Relaxed structures: Cd2HgS2Te

Films of Cd2HgS2Te with (100) faces were cut to different thicknesses. Each has the bulk's composition, and bare surfaces. Indices refer to the conventional cell of the ordered crystal (I-4m2). The in-plane lattice was held at the bulk's, and all atoms relaxed.

Cd2HgS2Te (I-4m2), relaxed in r2SCAN+D4:
{"group": "I-4m2", "cell": {"a": 4.344, "c": 17.988}, "sites": [["Cd", "4e", 0, 0, 0.3471], ["Hg", "2a", 0, 0, 0], ["S", "4f", 0, 0.5, 0.0772], ["Te", "2d", 0, 0.5, 0.75]]}

The (100) surface of Cd2HgS2Te (I-4m2), 4.3 Å film, relaxed in HSE06:
12
Lattice="18.193 0 0 0 4.3477 0 0 0 15.1523" pbc="T T F"
Te 4.428 0 5.18
Cd 3.205 2.174 6.334
S 16.144 0 6.932
S 10.585 0 7.065
Cd 6.264 0 7.243
Hg 9.405 2.174 7.499
Hg 0.309 0 7.653
Cd 15.36 2.174 7.909
S 1.488 2.174 8.087
S 7.048 2.174 8.22
Cd 12.301 0 8.818
Te 13.525 2.174 9.972

The (100) surface of Cd2HgS2Te (I-4m2), 4.3 Å film, relaxed in PBEsol:
12
Lattice="17.9726 0 0 0 4.31 0 0 0 15.1523" pbc="T T F"
Te 4.385 0 5.176
Cd 3.179 2.155 6.346
S 15.926 0 6.902
S 10.466 0 7.06
Cd 6.182 0 7.246
Hg 9.287 2.155 7.522
Hg 0.301 0 7.63
Cd 15.168 2.155 7.906
S 1.479 2.155 8.092
S 6.94 2.155 8.25
Cd 12.165 0 8.806
Te 13.371 2.155 9.977

The (100) surface of Cd2HgS2Te (I-4m2), 4.3 Å film, relaxed in r2SCAN:
12
Lattice="18.0845 0 0 0 4.359 0 0 0 15.1523" pbc="T T F"
Te 4.399 0 5.184
Cd 3.199 2.179 6.361
S 16.031 0 6.903
S 10.525 0 7.032
Cd 6.228 0 7.256
Hg 9.35 2.179 7.501
Hg 0.308 0 7.651
Cd 15.27 2.179 7.897
S 1.483 2.179 8.12
S 6.989 2.179 8.25
Cd 12.241 0 8.791
Te 13.441 2.179 9.969

The (100) surface of Cd2HgS2Te (I-4m2), 4.3 Å film, relaxed in r2SCAN+D4:
12
Lattice="17.9833 0 0 0 4.3448 0 0 0 15.1523" pbc="T T F"
Te 4.325 0 5.339
Cd 3.155 2.172 6.553
S 10.455 0 6.816
S 16.009 0 6.829
Cd 6.209 0 7.355
Hg 9.301 2.172 7.367
Hg 0.31 0 7.785
Cd 15.201 2.172 7.797
S 1.463 2.172 8.336
S 7.017 2.172 8.323
Cd 12.147 0 8.599
Te 13.317 2.172 9.814

The (100) surface of Cd2HgS2Te (I-4m2), 6.5 Å film, relaxed in HSE06:
18
Lattice="18.193 0 0 0 4.3477 0 0 0 17.3047" pbc="T T F"
Te 4.551 0 6.148
S 16.814 0 6.384
S 10.392 0 6.483
Cd 15.666 2.174 6.797
Cd 3.078 2.174 6.908
Hg 9.27 2.174 6.96
Cd 5.909 0 8.652
Cd 11.747 0 8.652
Hg 17.982 0 8.652
S 1.277 2.174 8.652
S 7.364 2.174 8.652
Te 13.56 2.174 8.652
Hg 9.27 2.174 10.344
Cd 3.078 2.174 10.396
Cd 15.666 2.174 10.508
S 10.392 0 10.822
S 16.814 0 10.92
Te 4.551 0 11.156

The (100) surface of Cd2HgS2Te (I-4m2), 6.5 Å film, relaxed in PBEsol:
18
Lattice="17.9726 0 0 0 4.31 0 0 0 17.3047" pbc="T T F"
Te 4.499 0 6.157
S 16.628 0 6.37
S 10.284 0 6.48
Cd 15.496 2.155 6.844
Cd 3.051 2.155 6.962
Hg 9.17 2.155 7.008
Cd 5.805 0 8.652
Cd 11.588 0 8.652
Hg 17.721 0 8.652
S 1.233 2.155 8.652
S 7.243 2.155 8.652
Te 13.385 2.155 8.652
Cd 3.051 2.155 10.343
Hg 9.17 2.155 10.297
Cd 15.496 2.155 10.46
S 10.284 0 10.825
S 16.628 0 10.935
Te 4.499 0 11.148

The (100) surface of Cd2HgS2Te (I-4m2), 6.5 Å film, relaxed in r2SCAN:
18
Lattice="18.0845 0 0 0 4.359 0 0 0 17.3047" pbc="T T F"
Te 4.514 0 6.138
S 16.735 0 6.349
S 10.341 0 6.474
Cd 15.605 2.179 6.807
Cd 3.057 2.179 6.926
Hg 9.224 2.179 6.981
Cd 5.845 0 8.652
Cd 11.676 0 8.652
Hg 17.826 0 8.652
S 1.243 2.179 8.652
S 7.29 2.179 8.652
Te 13.49 2.179 8.652
Hg 9.224 2.179 10.324
Cd 3.057 2.179 10.378
Cd 15.605 2.179 10.498
S 10.341 0 10.831
S 16.735 0 10.956
Te 4.514 0 11.166

The (100) surface of Cd2HgS2Te (I-4m2), 6.5 Å film, relaxed in r2SCAN+D4:
18
Lattice="17.9833 0 0 0 4.3448 0 0 0 17.3047" pbc="T T F"
Te 4.494 0 6.133
S 16.658 0 6.341
S 10.287 0 6.47
Cd 15.523 2.172 6.804
Cd 3.035 2.172 6.924
Hg 9.165 2.172 6.98
Cd 5.799 0 8.652
Cd 11.606 0 8.652
Hg 17.715 0 8.652
S 1.232 2.172 8.652
S 7.242 2.172 8.652
Te 13.42 2.172 8.652
Hg 9.165 2.172 10.325
Cd 3.035 2.172 10.381
Cd 15.523 2.172 10.501
S 10.287 0 10.835
S 16.658 0 10.964
Te 4.494 0 11.172

The (100) surface of Cd2HgS2Te (I-4m2), 8.6 Å film, relaxed in HSE06:
24
Lattice="18.193 0 0 0 4.3477 0 0 0 19.457" pbc="T T F"
Te 4.333 0 6.184
S 10.334 0 6.276
S 17.023 0 6.454
Hg 9.295 2.174 6.922
Cd 15.871 2.174 6.879
Cd 3.035 2.174 7.25
Cd 11.885 0 8.261
Cd 6.021 0 8.407
Te 13.643 2.174 8.533
S 7.422 2.174 8.617
Hg 18.082 0 8.741
S 1.312 2.174 9.041
S 10.408 0 10.416
Hg 8.985 2.174 10.716
S 16.519 0 10.84
Te 4.546 0 10.924
Cd 15.118 2.174 11.05
Cd 2.788 2.174 11.195
Cd 12.131 0 12.207
Hg 0.198 0 12.535
Cd 6.774 0 12.578
S 7.927 2.174 13.003
S 1.237 2.174 13.181
Te 13.43 2.174 13.273

The (100) surface of Cd2HgS2Te (I-4m2), 8.6 Å film, relaxed in PBEsol:
24
Lattice="17.9726 0 0 0 4.31 0 0 0 19.457" pbc="T T F"
Te 4.252 0 6.197
S 10.229 0 6.278
S 16.85 0 6.461
Cd 15.716 2.155 6.949
Hg 9.207 2.155 6.971
Cd 2.999 2.155 7.315
Cd 11.743 0 8.266
Cd 5.922 0 8.404
S 7.306 2.155 8.613
Te 13.482 2.155 8.559
Hg 17.838 0 8.767
S 1.279 2.155 9.079
S 10.265 0 10.378
Hg 8.852 2.155 10.69
S 16.292 0 10.844
Te 4.496 0 10.898
Cd 14.908 2.155 11.053
Cd 2.757 2.155 11.191
Cd 11.985 0 12.142
Hg 0.221 0 12.486
Cd 6.729 0 12.508
S 7.863 2.155 12.996
S 1.243 2.155 13.179
Te 13.238 2.155 13.26

The (100) surface of Cd2HgS2Te (I-4m2), 8.6 Å film, relaxed in r2SCAN:
24
Lattice="18.0845 0 0 0 4.359 0 0 0 19.457" pbc="T T F"
Te 4.266 0 6.175
S 10.281 0 6.249
S 16.973 0 6.433
Hg 9.26 2.179 6.929
Cd 15.836 2.179 6.903
Cd 2.998 2.179 7.277
Cd 11.821 0 8.245
Cd 5.956 0 8.394
Te 13.577 2.179 8.522
S 7.348 2.179 8.598
Hg 17.944 0 8.763
S 1.289 2.179 9.081
S 10.331 0 10.376
Hg 8.901 2.179 10.694
Te 4.534 0 10.935
S 16.39 0 10.859
Cd 14.999 2.179 11.063
Cd 2.779 2.179 11.212
Cd 12.04 0 12.18
Hg 0.218 0 12.528
Cd 6.794 0 12.554
S 7.931 2.179 13.024
S 1.238 2.179 13.208
Te 13.309 2.179 13.282

The (100) surface of Cd2HgS2Te (I-4m2), 8.6 Å film, relaxed in r2SCAN+D4:
24
Lattice="17.9833 0 0 0 4.3448 0 0 0 19.457" pbc="T T F"
Te 4.244 0 6.175
S 10.213 0 6.243
S 16.904 0 6.422
Hg 9.196 2.172 6.937
Cd 15.762 2.172 6.903
Cd 2.979 2.172 7.284
Cd 11.753 0 8.235
Cd 5.913 0 8.403
Te 13.505 2.172 8.517
S 7.299 2.172 8.613
Hg 17.842 0 8.761
S 1.282 2.172 9.093
S 10.274 0 10.364
Hg 8.85 2.172 10.696
S 16.291 0 10.844
Te 4.513 0 10.94
Cd 14.904 2.172 11.054
Cd 2.761 2.172 11.222
Cd 11.97 0 12.173
Hg 0.204 0 12.52
Cd 6.771 0 12.554
S 7.912 2.172 13.035
S 1.222 2.172 13.214
Te 13.236 2.172 13.282

The (100) surface of Cd2HgS2Te (I-4m2), 10.8 Å film, relaxed in HSE06:
30
Lattice="18.193 0 0 0 4.3477 0 0 0 21.6093" pbc="T T F"
Te 4.539 0 6.074
S 16.879 0 6.355
S 10.468 0 6.504
Cd 15.745 2.174 6.783
Cd 3.159 2.174 7.027
Hg 9.403 2.174 7.036
Cd 6.076 0 8.42
Hg 18.071 0 8.589
Te 13.603 2.174 8.556
Cd 11.819 0 8.661
S 1.311 2.174 8.7
S 7.472 2.174 8.666
Te 4.506 0 10.805
S 10.389 0 10.805
S 16.712 0 10.805
Cd 2.742 2.174 10.805
Hg 8.889 2.174 10.805
Cd 15.304 2.174 10.805
Cd 11.819 0 12.948
S 1.311 2.174 12.91
S 7.472 2.174 12.943
Hg 18.071 0 13.02
Te 13.603 2.174 13.053
Cd 6.076 0 13.189
Cd 3.159 2.174 14.582
Hg 9.403 2.174 14.574
Cd 15.745 2.174 14.826
S 10.468 0 15.105
S 16.879 0 15.255
Te 4.539 0 15.536

The (100) surface of Cd2HgS2Te (I-4m2), 10.8 Å film, relaxed in PBEsol:
30
Lattice="17.9726 0 0 0 4.31 0 0 0 21.6093" pbc="T T F"
Te 4.484 0 6.1
S 16.69 0 6.357
S 10.362 0 6.525
Cd 15.578 2.155 6.849
Cd 3.141 2.155 7.101
Hg 9.308 2.155 7.104
Cd 5.988 0 8.436
Hg 17.833 0 8.602
Te 13.432 2.155 8.58
Cd 11.667 0 8.685
S 1.282 2.155 8.726
S 7.36 2.155 8.687
Te 4.45 0 10.805
S 10.256 0 10.805
S 16.501 0 10.805
Cd 2.703 2.155 10.805
Hg 8.778 2.155 10.805
Cd 15.115 2.155 10.805
Cd 11.667 0 12.925
S 1.282 2.155 12.884
S 7.36 2.155 12.922
Hg 17.833 0 13.007
Te 13.432 2.155 13.029
Cd 5.988 0 13.173
Cd 3.141 2.155 14.508
Hg 9.308 2.155 14.505
Cd 15.578 2.155 14.76
S 10.362 0 15.084
S 16.69 0 15.253
Te 4.484 0 15.509

The (100) surface of Cd2HgS2Te (I-4m2), 10.8 Å film, relaxed in r2SCAN:
30
Lattice="18.0845 0 0 0 4.359 0 0 0 21.6093" pbc="T T F"
Te 4.507 0 6.059
S 16.8 0 6.313
S 10.418 0 6.494
Cd 15.69 2.179 6.793
Cd 3.151 2.179 7.044
Hg 9.366 2.179 7.054
Cd 6.026 0 8.413
Te 13.527 2.179 8.545
Hg 17.941 0 8.579
Cd 11.747 0 8.665
S 1.29 2.179 8.699
S 7.406 2.179 8.664
Te 4.468 0 10.805
S 10.323 0 10.805
S 16.603 0 10.805
Cd 2.71 2.179 10.805
Hg 8.82 2.179 10.805
Cd 15.21 2.179 10.805
Cd 11.747 0 12.944
S 1.29 2.179 12.91
S 7.406 2.179 12.946
Hg 17.941 0 13.03
Te 13.527 2.179 13.064
Cd 6.026 0 13.196
Cd 3.151 2.179 14.566
Hg 9.366 2.179 14.555
Cd 15.69 2.179 14.817
S 10.418 0 15.115
S 16.8 0 15.296
Te 4.507 0 15.551

The (100) surface of Cd2HgS2Te (I-4m2), 10.8 Å film, relaxed in r2SCAN+D4:
30
Lattice="17.9833 0 0 0 4.3448 0 0 0 21.6093" pbc="T T F"
Te 4.485 0 6.058
S 16.72 0 6.31
S 10.365 0 6.494
Cd 15.608 2.172 6.797
Cd 3.131 2.172 7.05
Hg 9.311 2.172 7.06
Cd 5.987 0 8.416
Te 13.454 2.172 8.55
Hg 17.834 0 8.584
Cd 11.678 0 8.671
S 1.279 2.172 8.706
S 7.36 2.172 8.67
Te 4.445 0 10.805
S 10.263 0 10.805
S 16.51 0 10.805
Cd 2.693 2.172 10.805
Hg 8.768 2.172 10.805
Cd 15.125 2.172 10.805
Cd 11.678 0 12.939
S 1.279 2.172 12.903
S 7.36 2.172 12.939
Hg 17.834 0 13.025
Te 13.454 2.172 13.06
Cd 5.987 0 13.193
Hg 9.311 2.172 14.549
Cd 3.131 2.172 14.559
Cd 15.608 2.172 14.813
S 10.365 0 15.116
S 16.72 0 15.299
Te 4.485 0 15.551
